Relaxed structures: PdNiP

In PdNiP, a fraction x of the Pd atoms was replaced by Cr. Every composition used one cell of 9 atoms with 3 of these sites, and the atoms and the lattice relaxed.

PdNiP (P-62m), relaxed in rVV10 (VASP):
{"group": "P-62m", "cell": {"a": 6.067, "c": 3.707}, "sites": [["Ni", "3g", 0, 0.7454, 0.5], ["P", "1a", 0, 0, 0], ["P", "2d", "1/3", "2/3", 0.5], ["Pd", "3f", 0, 0.4025, 0]]}

PdNiP (P-62m), relaxed in rMS-RPBEl (VASP):
{"group": "P-62m", "cell": {"a": 5.97, "c": 3.609}, "sites": [["Ni", "3g", 0, 0.7478, 0.5], ["P", "1a", 0, 0, 0], ["P", "2d", "1/3", "2/3", 0.5], ["Pd", "3f", 0, 0.4068, 0]]}

PdNiP (P-62m), relaxed in HSEsol (our DFT code):
{"group": "P-62m", "cell": {"a": 5.905, "c": 3.556}, "sites": [["Ni", "3g", 0, 0.75, 0.5], ["P", "1a", 0, 0, 0], ["P", "2d", "1/3", "2/3", 0.5], ["Pd", "3f", 0, 0.4149, 0]]}

CrPd2Ni3P3 (Amm2), spin-polarized, relaxed in PBEsol (our DFT code):
{"group": "Amm2", "cell": {"a": 3.518, "b": 10.018, "c": 6.032}, "sites": [["Cr", "2a", 0, 0, 0.396], ["Ni", "2b", 0.5, 0, 0.7508], ["Ni", "4e", 0.5, 0.1318, 0.1233], ["P", "2a", 0, 0, 0.0151], ["P", "4e", 0.5, 0.1563, 0.4936], ["Pd", "4d", 0, 0.2018, 0.8022]]}

CrPd2Ni3P3 (Amm2), spin-polarized, relaxed in rVV10 (VASP):
{"group": "Amm2", "cell": {"a": 3.61, "b": 10.232, "c": 6.152}, "sites": [["Cr", "2a", 0, 0, 0.3957], ["Ni", "2b", 0.5, 0, 0.7483], ["Ni", "4e", 0.5, 0.1321, 0.1236], ["P", "2a", 0, 0, 0.0161], ["P", "4e", 0.5, 0.156, 0.4926], ["Pd", "4d", 0, 0.2012, 0.8037]]}

CrPd2Ni3P3 (Amm2), spin-polarized, relaxed in rMS-RPBEl (VASP):
{"group": "Amm2", "cell": {"a": 3.547, "b": 10.141, "c": 6.032}, "sites": [["Cr", "2a", 0, 0, 0.3991], ["Ni", "2b", 0.5, 0, 0.7501], ["Ni", "4e", 0.5, 0.1313, 0.1228], ["P", "2a", 0, 0, 0.0113], ["P", "4e", 0.5, 0.1585, 0.4948], ["Pd", "4d", 0, 0.2015, 0.8022]]}

CrPd2Ni3P3 (Amm2), spin-polarized, relaxed in HSE06 (our DFT code):
{"group": "Amm2", "cell": {"a": 3.569, "b": 10.183, "c": 6.008}, "sites": [["Cr", "2a", 0, 0, 0.4048], ["Ni", "2b", 0.5, 0, 0.7471], ["Ni", "4e", 0.5, 0.1297, 0.1241], ["P", "2a", 0, 0, 0.0037], ["P", "4e", 0.5, 0.1617, 0.4969], ["Pd", "4d", 0, 0.2027, 0.8013]]}

CrPd2Ni3P3 (Amm2), spin-polarized, relaxed in HSEsol (our DFT code):
{"group": "Amm2", "cell": {"a": 3.527, "b": 10.083, "c": 5.956}, "sites": [["Cr", "2a", 0, 0, 0.4035], ["Ni", "2b", 0.5, 0, 0.7479], ["Ni", "4e", 0.5, 0.13, 0.1235], ["P", "2a", 0, 0, 0.0059], ["P", "4e", 0.5, 0.1607, 0.4963], ["Pd", "4d", 0, 0.2026, 0.8015]]}

Cr2PdNi3P3 (Amm2), spin-polarized, relaxed in PBEsol (our DFT code):
{"group": "Amm2", "cell": {"a": 3.502, "b": 10.307, "c": 5.695}, "sites": [["Cr", "4d", 0, 0.2026, 0.797], ["Ni", "2b", 0.5, 0, 0.7426], ["Ni", "4e", 0.5, 0.1247, 0.1294], ["P", "2a", 0, 0, 0.9873], ["P", "4e", 0.5, 0.1753, 0.5063], ["Pd", "2a", 0, 0, 0.4046]]}

Cr2PdNi3P3 (Amm2), spin-polarized, relaxed in HSE06 (our DFT code):
{"group": "Amm2", "cell": {"a": 3.542, "b": 10.417, "c": 5.906}, "sites": [["Cr", "4d", 0, 0.2018, 0.7958], ["Ni", "2b", 0.5, 0, 0.7476], ["Ni", "4e", 0.5, 0.1264, 0.1272], ["P", "2a", 0, 0, 0.9979], ["P", "4e", 0.5, 0.1709, 0.5029], ["Pd", "2a", 0, 0, 0.4026]]}

Cr2PdNi3P3 (Amm2), spin-polarized, relaxed in HSEsol (our DFT code):
{"group": "Amm2", "cell": {"a": 3.501, "b": 10.311, "c": 5.849}, "sites": [["Cr", "4d", 0, 0.2018, 0.796], ["Ni", "2b", 0.5, 0, 0.7476], ["Ni", "4e", 0.5, 0.1261, 0.1271], ["P", "2a", 0, 0, 0.9971], ["P", "4e", 0.5, 0.1711, 0.5028], ["Pd", "2a", 0, 0, 0.4033]]}

CrNiP (P-62m), spin-polarized, relaxed in rVV10 (VASP):
{"group": "P-62m", "cell": {"a": 5.911, "c": 3.535}, "sites": [["Cr", "3f", 0, 0.4049, 0], ["Ni", "3g", 0, 0.7443, 0.5], ["P", "1a", 0, 0, 0], ["P", "2d", "1/3", "2/3", 0.5]]}

CrNiP (P-62m), spin-polarized, relaxed in rMS-RPBEl (VASP):
{"group": "P-62m", "cell": {"a": 5.944, "c": 3.488}, "sites": [["Cr", "3f", 0, 0.4041, 0], ["Ni", "3g", 0, 0.746, 0.5], ["P", "1a", 0, 0, 0], ["P", "2d", "1/3", "2/3", 0.5]]}

CrNiP (P-62m), spin-polarized, relaxed in HSEsol (our DFT code):
{"group": "P-62m", "cell": {"a": 5.933, "c": 3.466}, "sites": [["Cr", "3f", 0, 0.4041, 0], ["Ni", "3g", 0, 0.7439, 0.5], ["P", "1a", 0, 0, 0], ["P", "2d", "1/3", "2/3", 0.5]]}
